Relaxed structures: Cd4HgS3Se2

Films of Cd4HgS3Se2 were cut with (010) or (100) faces. Each has the bulk's composition, and bare surfaces. Indices refer to the conventional cell of the ordered crystal (Imm2). The in-plane lattice was held at the bulk's, and all atoms relaxed.

Cd4HgS3Se2 (Imm2), relaxed in HSE06 (VASP):
{"group": "Imm2", "cell": {"a": 4.242, "b": 21.235, "c": 5.993}, "sites": [["Cd", "4d", 0, 0.0967, 0.9916], ["Cd", "4d", 0, 0.3039, 0.0133], ["Hg", "2b", 0, 0.5, 0.9903], ["S", "2a", 0, 0, 0.2467], ["S", "4d", 0, 0.4033, 0.2517], ["Se", "4d", 0, 0.1982, 0.2499]]}

The (010) surface of Cd4HgS3Se2 (Imm2), 10.5 Å film, relaxed in HSE06 (VASP):
10
Lattice="5.9932 0 0 0 4.242 0 0 0 21.3364" pbc="T T F"
Se 1.521 2.121 6.273
Cd 0.237 0 6.963
Cd 2.909 2.121 8.519
S 4.369 0 8.628
Hg 5.955 0 10.668
S 1.445 2.121 10.668
S 4.369 0 12.709
Cd 2.909 2.121 12.817
Cd 0.237 0 14.374
Se 1.521 2.121 15.063

The (010) surface of Cd4HgS3Se2 (Imm2), 10.5 Å film, relaxed in PBEsol (Quantum ESPRESSO):
10
Lattice="5.9359 0 0 0 4.2056 0 0 0 21.3364" pbc="T T F"
Se 1.51 2.103 6.299
Cd 0.254 0 7.051
Cd 2.871 2.103 8.536
S 4.309 0 8.657
Hg 5.903 0 10.668
S 1.436 2.103 10.668
S 4.309 0 12.68
Cd 2.871 2.103 12.8
Cd 0.254 0 14.285
Se 1.51 2.103 15.037

The (010) surface of Cd4HgS3Se2 (Imm2), 10.5 Å film, relaxed in r2SCAN (VASP):
10
Lattice="5.9849 0 0 0 4.2423 0 0 0 21.3364" pbc="T T F"
Se 1.519 2.121 6.267
Cd 0.249 0 6.994
Cd 2.899 2.121 8.514
S 4.35 0 8.631
Hg 5.95 0 10.668
S 1.451 2.121 10.668
S 4.35 0 12.706
Cd 2.899 2.121 12.822
Cd 0.249 0 14.342
Se 1.519 2.121 15.069

The (100) surface of Cd4HgS3Se2 (Imm2), 8.4 Å film, relaxed in HSE06 (VASP):
40
Lattice="5.9932 0 0 0 21.2362 0 0 0 19.3087" pbc="T T F"
Se 1.512 6.391 6.186
Se 1.512 14.845 6.186
S 1.626 10.618 6.324
S 1.571 2.052 6.39
S 1.571 19.184 6.39
Cd 2.665 4.2 6.947
Cd 2.665 17.036 6.947
Cd 2.759 8.505 6.992
Cd 2.759 12.731 6.992
Hg 2.786 0 7.102
Hg 0.071 10.618 8.268
Cd 0.128 2.042 8.445
Cd 0.07 6.437 8.384
Cd 0.07 14.799 8.384
Cd 0.128 19.194 8.445
Se 4.606 4.225 8.685
S 4.606 8.532 8.667
S 4.606 12.704 8.667
Se 4.606 17.011 8.685
S 4.632 0 8.772
S 1.636 10.618 10.537
S 1.609 2.086 10.641
Se 1.61 6.393 10.624
Se 1.61 14.843 10.624
S 1.609 19.15 10.641
Cd 3.066 4.181 10.924
Cd 3.125 8.576 10.863
Cd 3.125 12.66 10.863
Cd 3.066 17.056 10.924
Hg 3.068 0 11.041
Hg 5.783 10.618 12.207
Cd 5.755 2.113 12.317
Cd 5.755 19.123 12.317
Cd 5.661 6.418 12.361
Cd 5.661 14.818 12.361
S 4.567 8.566 12.919
S 4.567 12.67 12.919
S 4.623 0 12.985
Se 4.509 4.227 13.123
Se 4.509 17.009 13.123

The (100) surface of Cd4HgS3Se2 (Imm2), 8.4 Å film, relaxed in PBEsol (Quantum ESPRESSO):
40
Lattice="5.9359 0 0 0 21.0332 0 0 0 19.3087" pbc="T T F"
Se 1.492 6.332 6.193
Se 1.492 14.701 6.193
S 1.619 10.517 6.322
S 1.551 2.029 6.399
S 1.551 19.005 6.399
Cd 2.613 4.163 7.019
Cd 2.613 16.87 7.019
Cd 2.714 8.421 7.061
Cd 2.714 12.612 7.061
Hg 2.755 0 7.174
Hg 0.084 10.517 8.265
Cd 0.075 6.378 8.384
Cd 0.075 14.656 8.384
Cd 0.141 2.023 8.452
Cd 0.141 19.011 8.452
Se 4.571 4.184 8.71
S 4.572 8.451 8.693
S 4.572 12.583 8.693
Se 4.571 16.849 8.71
S 4.603 0 8.811
S 1.635 10.517 10.498
S 1.604 2.066 10.616
Se 1.603 6.333 10.599
Se 1.603 14.701 10.599
S 1.604 18.967 10.616
Cd 3.043 4.139 10.925
Cd 3.109 8.494 10.857
Cd 3.109 12.539 10.857
Cd 3.043 16.894 10.925
Hg 3.052 0 11.044
Hg 5.722 10.517 12.135
Cd 5.682 2.096 12.248
Cd 5.682 18.938 12.248
Cd 5.581 6.354 12.29
Cd 5.581 14.679 12.29
S 4.519 8.488 12.91
S 4.519 12.545 12.91
S 4.587 0 12.987
Se 4.46 4.184 13.116
Se 4.46 16.849 13.116

The (100) surface of Cd4HgS3Se2 (Imm2), 8.4 Å film, relaxed in r2SCAN (VASP):
40
Lattice="5.9849 0 0 0 21.2086 0 0 0 19.3087" pbc="T T F"
Se 1.505 6.384 6.18
Se 1.505 14.825 6.18
S 1.646 10.604 6.296
S 1.571 2.044 6.372
S 1.571 19.165 6.372
Cd 2.639 4.194 6.983
Cd 2.74 8.487 7.036
Cd 2.74 12.722 7.036
Cd 2.639 17.014 6.983
Hg 2.787 0 7.152
Hg 0.065 10.604 8.216
Cd 0.136 2.033 8.427
Cd 0.073 6.428 8.383
Cd 0.073 14.78 8.383
Cd 0.136 19.175 8.427
Se 4.607 4.215 8.693
S 4.605 8.52 8.69
S 4.605 12.689 8.69
Se 4.607 16.993 8.693
S 4.641 0 8.809
S 1.648 10.604 10.499
S 1.612 2.085 10.619
Se 1.614 6.389 10.616
Se 1.614 14.82 10.616
S 1.612 19.124 10.619
Cd 3.065 4.176 10.926
Cd 3.128 8.571 10.882
Cd 3.128 12.637 10.882
Cd 3.065 17.032 10.926
Hg 3.057 0 11.093
Hg 5.779 10.604 12.157
Cd 5.733 2.117 12.273
Cd 5.632 6.41 12.326
Cd 5.632 14.799 12.326
Cd 5.733 19.091 12.273
S 4.563 8.56 12.937
S 4.563 12.648 12.937
S 4.638 0 13.012
Se 4.497 4.22 13.128
Se 4.497 16.988 13.128
